Crystal record: RhAg7 (Fm-3m)

The starting structure is a calculated one from the Alexandria database (agm003260555).

Our DFT code relaxed the cell in r2SCAN, with our DFT code's soft PAW datasets, plane waves to 500 eV, Gaussian smearing of 0.1 eV. A copy was also relaxed with PBEsol (our DFT code), the machine-learned potential PET-OMAD-S and the hybrid HISS (our DFT code).

Computing times, on virtual CPUs of a shared AMD EPYC server
Method | k-points | One run
r2SCAN (our DFT code) | 9×9×9 | 47 s on 1 CPU
r2SCAN (VASP) | 9×9×9 | not given
PBEsol (our DFT code) | 9×9×9 | 36 s on 1 CPU
r2SCAN+SOC (our DFT code) | 9×9×9 | 49 s on 2 CPUs
HISS (our DFT code) | 9×9×9 | 37 s on 16 CPUs
HSE06 (our DFT code) | 9×9×9 | 36 s on 16 CPUs
PET-OMAD-S | n/a | under 1 s on 1 CPU
PBEsol+DMFT (w2dynamics) | 12×12×12 | not given
One run is the wall time to compute the 8-atom cell from scratch, at fixed geometry with those k-points, plus any analysis of its bands, orbitals and charges, which differs between methods. DMFT's k-points and times are for primitive cells, which can have fewer atoms, and one run covers its bands and all the iterations of its loop.

HISS tends to make a metal's bands too wide and its moments too large, so a GGA is often nearer to measurement. HISS is a doubly range-separated hybrid on PBE, with exact exchange only at middle range. The density of states is a broadened average over interpolated bands, and can be 20% or more from the value at the Fermi level itself.

Property | r2SCAN | PBEsol | PET-OMAD-S | HISS
Formation energy (eV/atom) | 0.083 | 0.094 | 0.099 | n/a
Bulk modulus (GPa) | n/a | 134 | 129 | n/a
Density of states within 0.4 eV of E_F (states/eV per atom) | 0.40 | 0.45 | n/a | 0.28
Shear modulus (GPa) | n/a | 37 | 44 | n/a

At 0 K, PBEsol finds no imaginary vibration at the zone centre. In r2SCAN it is unstable against its elements.

data_RhAg7
_symmetry_space_group_name_H-M 'Fm-3m'
_symmetry_Int_Tables_number 225
_cell_length_a 8.122
_cell_length_b 8.122
_cell_length_c 8.122
_cell_angle_alpha 90
_cell_angle_beta 90
_cell_angle_gamma 90
loop_
_atom_site_label
_atom_site_fract_x
_atom_site_fract_y
_atom_site_fract_z
Rh1 0 0 0
Ag1 0 0 0.5
Ag2 0 0.25 0.25